Crystal record: Pt2CuAl3 (P-3m1)

Pt2CuAl3 was modelled from Pd2CuAl3 (P-3m1) by replacing Pd by Pt.

Structure relaxed by r2SCAN in our DFT code. Relaxed separately: the hybrid HSE06 (our DFT code).

Computing times, on virtual CPUs of a shared AMD EPYC server
Method | k-points | One run
r2SCAN (our DFT code) | 10×10×7 | 28 s on 1 CPU
r2SCAN-L (VASP) | 10×10×7 | not given
rSCAN (VASP) | 10×10×7 | not given
HSE06 (our DFT code) | 8×8×6 | 41 s on 4 CPUs
One run is the wall time to compute the 6-atom cell from scratch, at fixed geometry with those k-points, plus any analysis of its bands, orbitals and charges, which differs between methods.

The plasma energy is the unscreened one, from the bands' slopes on the Fermi surface, which was sampled on a fine grid of its own, and not on the k-mesh. It is not the plasmon's energy, which is shifted by transitions between bands. Among metals that have been measured, Drude fits to optical data mostly come within 10% of such values for simple and noble metals. They are up to about 40% lower for transition metals and their compounds, and lower still for strongly correlated ones. The mean over directions is a root mean square. Spin-orbit coupling can matter with Pt: in tests on metals with 5d elements, it lowered the plasma energy by 5% typically and 17% at most. The resistivity is only the part that phonons cause in a perfect, ordered crystal, by the Boltzmann equation with harmonic phonons and no thermal expansion. In tests, half of 74 compounds measured 1.1 to 2 times r2SCAN's value, or 1.2 to 2.1 times PBEsol's, in part from their defects. A quarter measured more, carbides often several times as much, and a few about a third less than was computed. Spin-orbit coupling is left out, and can matter with Pt: in tests with Ta, W, Re, Ir and Pt, leaving it out put the resistivity 4 to 36% low. The mean over directions is the inverse of the mean conductivity, and is near a polycrystal's value. HSE06 tends to make a metal's bands too wide and its moments too large, so a GGA is often nearer to measurement.

data_Pt2CuAl3
_symmetry_space_group_name_H-M 'P-3m1'
_symmetry_Int_Tables_number 164
_cell_length_a 4.283
_cell_length_b 4.283
_cell_length_c 5.27
_cell_angle_alpha 90
_cell_angle_beta 90
_cell_angle_gamma 120
loop_
_atom_site_label
_atom_site_fract_x
_atom_site_fract_y
_atom_site_fract_z
Al1 0 0 0.5
Al2 0.6667 0.3333 0.1673
Cu1 0 0 0
Pt1 0.3333 0.6667 0.3175

At 0 K, r2SCAN finds no imaginary vibration in a supercell of 192 atoms.

Method | Formation energy (eV/atom) | Volume per atom (Å³) | Resistivity from phonons at 300 K (mean over directions), in μΩ cm | Drude plasma energy (mean over directions), in eV
r2SCAN | −0.813 | 13.95 | 12.39 | 6.26
HSE06 | −0.901 | 13.99 | n/a | n/a

It has no band gap in r2SCAN. It has none in HSE06 either.